Computed properties of TeSe11 (C2)

TeSe11 was built from Te (P3221) by replacing 91.7% of the Te by Se in an ordered pattern.

We optimised the atoms and lattice with plane-wave PBE+D3(BJ) in VASP, keeping the symmetry.

Computing times, on virtual CPUs of a shared server
Method | k-points | One run
PBE+D3(BJ) (VASP) | 5×4×4 | 2.6 min on 1 CPU
One run is the wall time to compute the 12-atom cell from scratch, at fixed geometry with those k-points, plus any analysis of its bands, orbitals and charges, which differs between methods.

Spin-orbit coupling is left out of the properties listed below, though the crystal holds Te. In PBE+D3(BJ), the conduction edge lies off the points of symmetry and was only roughly located, which at times puts the electron mass 10% or more off. In PBE+D3(BJ), the valence edge lies off the points of symmetry and was only roughly located, which at times puts the hole mass 10% or more off.

The crystal is monoclinic (C2). Its primitive cell in fractional coordinates:
a, b, c = 5.206, 8.16, 8.16 Å; α, β, γ = 120.1°, 89.82°, 90.18°
Se 0.3426 0.0066 0.1349
Se 0.3376 0.0008 0.6289
Se 0.3237 0.5072 0.1247
Se 0.3341 0.4904 0.615
Se 0.6574 0.1349 0.0066
Se 0.6763 0.1247 0.5072
Se 0.6624 0.6289 0.0008
Se 0.6659 0.615 0.4904
Se 0 0.3693 0.3693
Se 0.9955 0.3816 0.8789
Se 0.0045 0.8789 0.3816
Te 0 0.8617 0.8617

Te has 6 Se at 2.63 to 3.19 Å.

Property | PBE+D3(BJ)
Band gap (eV) | 0.34
Volume per atom (Å³) | 24.99
Harmonic-mean electron mass (m_e) | 0.085
Harmonic-mean hole mass (m_e) | 0.19

In PBE+D3(BJ) the gap is nearly direct in this ordered cell; the valence edge is mainly Se p; the conduction edge is mainly Se p.